Relaxed structures: ZrC

In ZrC, one Zr atom in 16 was replaced by Zn, Gd or Ir. All runs used one cell of 32 atoms, in which the atoms and the lattice relaxed.

ZrC (Fm-3m), relaxed in PBEsol (our DFT code):
{"group": "Fm-3m", "cell": {"a": 4.669}, "sites": [["C", "4b", 0, 0, 0.5], ["Zr", "4a", 0, 0, 0]]}

ZrC (Fm-3m), relaxed in SG4 (VASP):
{"group": "Fm-3m", "cell": {"a": 4.667}, "sites": [["C", "4b", 0, 0, 0.5], ["Zr", "4a", 0, 0, 0]]}

Zn substituting for Zr in ZrC (Fm-3m), 1 in 16, relaxed in PBEsol (our DFT code):
{"group": "Im-3m", "cell": {"a": 9.324}, "sites": [["C", "8c", 0.25, 0.25, 0.25], ["C", "12d", 0, 0.25, 0.5], ["C", "12e", 0, 0, 0.2553], ["Zn", "2a", 0, 0, 0], ["Zr", "6b", 0, 0, 0.5], ["Zr", "24h", 0, 0.2488, 0.2488]]}

Zn substituting for Zr in ZrC (Fm-3m), 1 in 16, relaxed in r2SCAN (VASP):
{"group": "Im-3m", "cell": {"a": 9.412}, "sites": [["C", "8c", 0.25, 0.25, 0.25], ["C", "12d", 0, 0.25, 0.5], ["C", "12e", 0, 0, 0.2559], ["Zn", "2a", 0, 0, 0], ["Zr", "6b", 0, 0, 0.5], ["Zr", "24h", 0, 0.2487, 0.2487]]}

Zn substituting for Zr in ZrC (Fm-3m), 1 in 16, relaxed in HSE06 (our DFT code):
{"group": "Im-3m", "cell": {"a": 9.371}, "sites": [["C", "8c", 0.25, 0.25, 0.25], ["C", "12d", 0, 0.25, 0.5], ["C", "12e", 0, 0, 0.2566], ["Zn", "2a", 0, 0, 0], ["Zr", "6b", 0, 0, 0.5], ["Zr", "24h", 0, 0.2488, 0.2488]]}

Gd substituting for Zr in ZrC (Fm-3m), 1 in 16, spin-polarized, relaxed in PBEsol (our DFT code):
{"group": "Im-3m", "cell": {"a": 9.38}, "sites": [["C", "8c", 0.25, 0.25, 0.25], ["C", "12d", 0, 0.25, 0.5], ["C", "12e", 0, 0, 0.2564], ["Gd", "2a", 0, 0, 0], ["Zr", "6b", 0, 0, 0.5], ["Zr", "24h", 0, 0.2509, 0.2509]]}

Gd substituting for Zr in ZrC (Fm-3m), 1 in 16, spin-polarized, relaxed in r2SCAN (VASP):
{"group": "Im-3m", "cell": {"a": 9.472}, "sites": [["C", "8c", 0.25, 0.25, 0.25], ["C", "12d", 0, 0.25, 0.5], ["C", "12e", 0, 0, 0.2572], ["Gd", "2a", 0, 0, 0], ["Zr", "6b", 0, 0, 0.5], ["Zr", "24h", 0, 0.2509, 0.2509]]}

Gd substituting for Zr in ZrC (Fm-3m), 1 in 16, spin-polarized, relaxed in HSE06 (our DFT code):
{"group": "Im-3m", "cell": {"a": 9.43}, "sites": [["C", "8c", 0.25, 0.25, 0.25], ["C", "12d", 0, 0.25, 0.5], ["C", "12e", 0, 0, 0.2577], ["Gd", "2a", 0, 0, 0], ["Zr", "6b", 0, 0, 0.5], ["Zr", "24h", 0, 0.2509, 0.2509]]}

Ir substituting for Zr in ZrC (Fm-3m), 1 in 16, relaxed in PBEsol (our DFT code):
{"group": "Im-3m", "cell": {"a": 9.289}, "sites": [["C", "8c", 0.25, 0.25, 0.25], ["C", "12d", 0, 0.25, 0.5], ["C", "12e", 0, 0, 0.2482], ["Ir", "2a", 0, 0, 0], ["Zr", "6b", 0, 0, 0.5], ["Zr", "24h", 0, 0.2485, 0.2485]]}

Ir substituting for Zr in ZrC (Fm-3m), 1 in 16, relaxed in SG4 (VASP):
{"group": "Im-3m", "cell": {"a": 9.283}, "sites": [["C", "8c", 0.25, 0.25, 0.25], ["C", "12d", 0, 0.25, 0.5], ["C", "12e", 0, 0, 0.2482], ["Ir", "2a", 0, 0, 0], ["Zr", "6b", 0, 0, 0.5], ["Zr", "24h", 0, 0.2485, 0.2485]]}

Ir substituting for Zr in ZrC (Fm-3m), 1 in 16, relaxed in r2SCAN (VASP):
{"group": "Im-3m", "cell": {"a": 9.377}, "sites": [["C", "8c", 0.25, 0.25, 0.25], ["C", "12d", 0, 0.25, 0.5], ["C", "12e", 0, 0, 0.2497], ["Ir", "2a", 0, 0, 0], ["Zr", "6b", 0, 0, 0.5], ["Zr", "24h", 0, 0.2483, 0.2483]]}

Ir substituting for Zr in ZrC (Fm-3m), 1 in 16, relaxed in HSE06 (our DFT code):
{"group": "Im-3m", "cell": {"a": 9.331}, "sites": [["C", "8c", 0.25, 0.25, 0.25], ["C", "12d", 0, 0.25, 0.5], ["C", "12e", 0, 0, 0.2498], ["Ir", "2a", 0, 0, 0], ["Zr", "6b", 0, 0, 0.5], ["Zr", "24h", 0, 0.2482, 0.2482]]}
